Monoclinic Ir2Sb2SeS from first principles

This crystal was modelled from IrSbSe (P213) by replacing 50% of the Se by S in an ordered pattern.

VASP relaxed the cell in HSE06, with PBE PAW potentials (S, Se, Sb_GW, Ir), a 450 eV cutoff, Gaussian smearing of 0.02 eV, 25% exact exchange screened at 0.2 1/Å, and energies, forces and stresses corrected to twice the k-points along each axis by r2SCAN's change. A copy was also relaxed with r2SCAN (VASP).

Computing times, on virtual CPUs of a shared Intel Xeon server
Method | k-points | One run
HSE06 (VASP) | 3×3×3 | not given
r2SCAN (VASP) | 4×4×4 | not given
revTPSS (VASP) | 4×4×4 | not given
TASK (GPAW) | 4×4×4 | 2.8 min on 8 CPUs
revM11 (VASP) | 2×2×2 | not given
One run is the wall time to compute the 12-atom cell from scratch, at fixed geometry with those k-points, plus any analysis of its bands, orbitals and charges, which differs between methods. Semilocal runs correct the energies, forces and stresses of HSE06 (VASP) for a coarse k-mesh, and a single run's time leaves them out.

Spin-orbit coupling is left out of the properties listed below, though the crystal holds Ir and Sb. The formation energy's elemental references include the S8 molecule. The HSE06 k-mesh is coarse, which can put its gap about 0.05 eV off.

data_Ir2Sb2SeS
_symmetry_space_group_name_H-M 'P21'
_symmetry_Int_Tables_number 4
_cell_length_a 6.114
_cell_length_b 6.115
_cell_length_c 6.116
_cell_angle_alpha 90
_cell_angle_beta 90.7
_cell_angle_gamma 90
loop_
_atom_site_label
_atom_site_fract_x
_atom_site_fract_y
_atom_site_fract_z
S1 0.1163 0.3667 0.1336
Se1 0.3806 0.1314 0.6304
Sb1 0.8789 0.1285 0.3692
Sb2 0.3744 0.875 0.1229
Ir1 0.488 0.2583 0.255
Ir2 0.0063 0.2402 0.7627

Band gap (eV): HSE06 gives 2.03, r2SCAN gives 1.53
Formation energy (eV/atom): HSE06 gives −0.668, r2SCAN gives −0.571
Volume per atom (Å³): HSE06 gives 19.05, r2SCAN gives 19.43

In HSE06 the gap is indirect. revM11 typically makes a semiconductor's gap 4.3 eV too wide. The hybrid revM11 in the program VASP disagrees on the band gap, giving 6.89 eV.

At 0 K, the machine-learned potential PET-OMAD-S finds no imaginary vibration at the zone centre. Its HSE06 energy of mixing from IrSbSe and IrSbS in the P213 structure is +12 meV/atom.